Relaxed structures: CuAlO2

In CuAlO2, every Al atom was replaced by Sc or In. Each began in the structure of CuAlO2, and the atoms and the lattice relaxed within its symmetry.

CuAlO2 (P63/mmc), relaxed in PBEsol (GPAW):
{"group": "P6_3/mmc", "cell": {"a": 2.857, "c": 11.342}, "sites": [["Al", "2a", 0, 0, 0], ["Cu", "2c", "1/3", "2/3", 0.25], ["O", "4f", "1/3", "2/3", 0.0855]]}

CuInO2 (P63/mmc), relaxed in PBEsol (GPAW):
{"group": "P6_3/mmc", "cell": {"a": 3.3, "c": 11.579}, "sites": [["Cu", "2c", "1/3", "2/3", 0.25], ["In", "2a", 0, 0, 0], ["O", "4f", "1/3", "2/3", 0.0914]]}
